Relaxed structures: Al2NP

In Al2NP, every Al atom was replaced by B, Ga or In. Each began in the structure of Al2NP, and the atoms and the lattice relaxed within its symmetry.

Ga2NP (P3m1), held on the lattice of Al2NP, relaxed in PBE (VASP):
{"group": "P3m1", "cell": {"a": 3.486, "c": 5.796}, "sites": [["Ga", "1a", 0, 0, 0.5389], ["Ga", "1c", "2/3", "1/3", 0.9669], ["N", "1a", 0, 0, 0.8754], ["P", "1c", "2/3", "1/3", 0.3689]]}
